Relaxed structures: Hf2VSnS8

One point defect at a time was put into Hf2VSnS8: S vacancy (next to 1 Hf and 2 V); Hf vacancy. The perfect cell has 36 atoms. Its lattice was held, and the atoms relaxed.

A neutral S vacancy (next to 1 Hf and 2 V) in Hf2VSnS8 (P2/m), 36-atom cell, spin-polarized, relaxed in r2SCAN+D3(BJ):
35
Lattice="-0.3071 0 8.4285 8.5761 0 -0.1201 0 10.78 0" pbc="T T T"
V 4.26 5.39 -0.043
V 4.339 2.164 0.183
V 4.339 8.616 0.183
S 1.991 1.829 0.256
S 1.812 5.39 0.269
S 1.991 8.951 0.256
S 4.644 0 1.326
S 4.622 3.7 1.702
S 4.622 7.08 1.702
Hf 2.302 0 1.982
Hf 2.054 3.637 2.011
Hf 2.054 7.143 2.011
S 8.223 0 2.302
S 8.124 3.592 2.253
S 8.124 7.188 2.253
S 2.397 1.812 3.776
S 2.373 5.39 3.792
S 2.397 8.968 3.776
Sn -0.14 1.82 4.149
Sn 8.355 5.39 4.09
Sn -0.14 8.96 4.149
S 5.876 1.725 4.54
S 5.82 5.39 4.491
S 5.876 9.055 4.54
S 0.044 3.576 5.937
S 0.044 7.204 5.937
S 0.289 0 6.018
Hf 6.513 0 6.226
Hf 6.007 3.603 6.314
Hf 6.007 7.177 6.314
S 3.595 3.574 6.774
S 3.595 7.206 6.774
S 6.296 1.763 7.989
S 6.42 5.39 7.99
S 6.296 9.017 7.989

A neutral S vacancy (next to 1 Hf and 2 V) in Hf2VSnS8 (P2/m), 36-atom cell, spin-polarized, relaxed in rVV10:
35
Lattice="-0.4056 0 8.4369 8.6436 0 -0.2179 0 10.8629 0" pbc="T T T"
V 4.291 5.431 -0.106
V 4.365 2.182 0.134
V 4.365 8.68 0.134
S 2.01 1.83 0.203
S 1.834 5.431 0.213
S 2.01 9.033 0.203
S 4.699 0 1.298
S 4.674 3.731 1.66
S 4.674 7.132 1.66
Hf 2.338 0 1.971
Hf 2.072 3.66 1.992
Hf 2.072 7.203 1.992
S 8.18 3.615 2.095
S 8.18 7.248 2.095
S 8.275 0 2.155
S 2.418 1.827 3.777
S 2.393 5.431 3.783
S 2.418 9.035 3.777
Sn 8.367 5.431 4.002
Sn -0.185 1.835 4.148
Sn -0.185 9.028 4.148
S 5.766 5.431 4.414
S 5.821 1.742 4.452
S 5.821 9.121 4.452
S -0.042 3.597 6.003
S -0.042 7.266 6.003
S 0.215 0 6.081
Hf 6.474 0 6.148
Hf 5.951 3.623 6.242
Hf 5.951 7.24 6.242
S 3.508 3.609 6.725
S 3.508 7.254 6.725
S 6.365 5.431 7.949
S 6.234 1.768 7.95
S 6.234 9.095 7.95

A neutral Hf vacancy in Hf2VSnS8 (P2/m), 36-atom cell, spin-polarized, relaxed in r2SCAN+D3(BJ):
35
Lattice="-0.3071 0 8.4285 8.5761 0 -0.1201 0 10.78 0" pbc="T T T"
S 2.031 1.842 0.337
V 4.419 5.168 0.305
S 2.077 5.377 0.331
S 1.902 8.977 0.336
S 4.646 0.016 1.495
S 4.653 7.191 1.532
S 4.689 3.764 1.826
Hf 2.184 0.017 2.043
Hf 2.213 7.245 2.078
S 8.204 0.053 2.249
Hf 2.086 3.595 2.175
S 8.171 3.643 2.302
S 8.207 7.185 2.331
S 2.393 1.795 3.847
S 2.439 9.015 3.832
S 2.357 5.425 3.892
Sn 8.254 1.787 4.13
Sn 8.349 9.05 4.084
Sn 8.374 5.425 4.154
S 5.786 1.886 4.399
S 5.775 5.419 4.503
S 5.885 9.043 4.459
S 0.104 0.011 5.949
S 0.006 3.619 6.022
S 0.047 7.236 6.054
Hf 6.093 7.277 6.139
Hf 5.987 3.482 6.238
S 3.604 7.437 6.661
S 3.634 10.724 6.685
S 3.633 3.563 6.967
S 6.23 1.692 7.943
S 6.256 5.412 7.986
S 6.24 8.962 8.047
V 4.048 1.389 8.155
V 4.118 8.86 8.2

A neutral Hf vacancy in Hf2VSnS8 (P2/m), 36-atom cell, spin-polarized, relaxed in rVV10:
35
Lattice="-0.4056 0 8.4369 8.6436 0 -0.2179 0 10.8629 0" pbc="T T T"
S 2.019 1.851 0.273
V 4.455 5.198 0.256
S 2.082 5.419 0.273
S 1.889 9.048 0.284
S 4.684 0.019 1.473
S 4.692 7.244 1.503
S 4.724 3.763 1.789
Hf 2.19 0.019 2.019
Hf 2.227 7.307 2.047
S 8.239 0.068 2.112
Hf 2.081 3.619 2.14
S 8.197 3.658 2.174
S 8.238 7.252 2.202
S 2.442 1.816 3.816
S 2.463 9.085 3.806
S 2.356 5.467 3.881
Sn 8.319 9.14 4.006
Sn 8.248 1.799 4.06
Sn 8.393 5.475 4.067
S 5.742 1.854 4.355
S 5.732 5.445 4.439
S 5.818 9.107 4.356
S 0.145 0.02 5.983
S -0.059 3.654 6.081
S -0.03 7.304 6.116
Hf 6.052 7.349 6.063
Hf 5.946 3.501 6.195
S 3.533 7.506 6.595
S 3.551 10.818 6.622
S 3.561 3.587 6.892
S 6.204 1.676 7.892
S 6.218 5.454 7.952
S 6.212 9.048 8.002
V 3.979 1.401 8.123
V 4.064 8.935 8.159
